Relaxed structures: KNaPt4Se3S3

Biaxial strain was applied to KNaPt4Se3S3 in the (001) plane. Positive strain is tensile. Indices refer to the conventional cell of the ordered crystal (Cm). The atoms and the rest of the lattice relaxed, so that the only stress is the imposed one.

KNaPt4Se3S3 (Cm), -1.6% biaxial strain in the (001) plane, relaxed in PBE (GPAW):
{"group": "Cm", "cell": {"a": 12.508, "b": 7.205, "c": 7.656, "beta": 124.04}, "sites": [["K", "2a", 0.3138, 0, 0.9114], ["Na", "2a", 0.2174, 0.5, 0.1315], ["Pt", "2a", 0.0012, 0, 0.4932], ["Pt", "2a", 0.4983, 0, 0.4927], ["Pt", "4b", 0.2428, 0.2565, 0.4929], ["S", "2a", 0.2296, 0.5, 0.6842], ["S", "4b", 0.0177, 0.2452, 0.3065], ["Se", "2a", 0.2554, 0, 0.2911], ["Se", "4b", 0.4817, 0.2552, 0.6986]]}

KNaPt4Se3S3 (Cm), -0.8% biaxial strain in the (001) plane, relaxed in PBE (GPAW):
{"group": "Cm", "cell": {"a": 12.61, "b": 7.264, "c": 7.623, "beta": 124.4}, "sites": [["K", "2a", 0.3144, 0, 0.9122], ["Na", "2a", 0.2172, 0.5, 0.13], ["Pt", "2a", 0.0011, 0, 0.4933], ["Pt", "2a", 0.4984, 0, 0.493], ["Pt", "4b", 0.2427, 0.2566, 0.4929], ["S", "2a", 0.2293, 0.5, 0.6829], ["S", "4b", 0.0184, 0.2448, 0.308], ["Se", "2a", 0.2558, 0, 0.2928], ["Se", "4b", 0.4808, 0.2558, 0.6971]]}

KNaPt4Se3S3 (Cm), +0.8% biaxial strain in the (001) plane, relaxed in PBE (GPAW):
{"group": "Cm", "cell": {"a": 12.813, "b": 7.381, "c": 7.569, "beta": 125.18}, "sites": [["K", "2a", 0.315, 0, 0.9134], ["Na", "2a", 0.2168, 0.5, 0.1277], ["Pt", "2a", 0.0009, 0, 0.4932], ["Pt", "2a", 0.4986, 0, 0.4938], ["Pt", "4b", 0.2425, 0.2568, 0.4927], ["S", "2a", 0.2288, 0.5, 0.6801], ["S", "4b", 0.02, 0.2441, 0.3112], ["Se", "2a", 0.2567, 0, 0.2964], ["Se", "4b", 0.479, 0.257, 0.6938]]}

KNaPt4Se3S3 (Cm), +1.6% biaxial strain in the (001) plane, relaxed in PBE (GPAW):
{"group": "Cm", "cell": {"a": 12.915, "b": 7.439, "c": 7.543, "beta": 125.57}, "sites": [["K", "2a", 0.3154, 0, 0.914], ["Na", "2a", 0.2167, 0.5, 0.1267], ["Pt", "2a", 0.0009, 0, 0.4931], ["Pt", "2a", 0.4987, 0, 0.4942], ["Pt", "4b", 0.2424, 0.2569, 0.4926], ["S", "2a", 0.2286, 0.5, 0.6786], ["S", "4b", 0.0208, 0.2437, 0.3129], ["Se", "2a", 0.2572, 0, 0.2983], ["Se", "4b", 0.4781, 0.2577, 0.692]]}

KNaPt4Se3S3 (Cm), +1.6% biaxial strain in the (001) plane, other dimensions held, relaxed in PBE (GPAW):
{"group": "Cm", "cell": {"a": 12.915, "b": 7.439, "c": 7.639, "beta": 125.24}, "sites": [["K", "2a", 0.3153, 0, 0.9143], ["Na", "2a", 0.218, 0.5, 0.1366], ["Pt", "2a", 0.0009, 0, 0.4924], ["Pt", "2a", 0.4986, 0, 0.493], ["Pt", "4b", 0.2423, 0.2566, 0.492], ["S", "2a", 0.2277, 0.5, 0.6745], ["S", "4b", 0.0213, 0.2438, 0.3146], ["Se", "2a", 0.2578, 0, 0.3001], ["Se", "4b", 0.4773, 0.2574, 0.688]]}
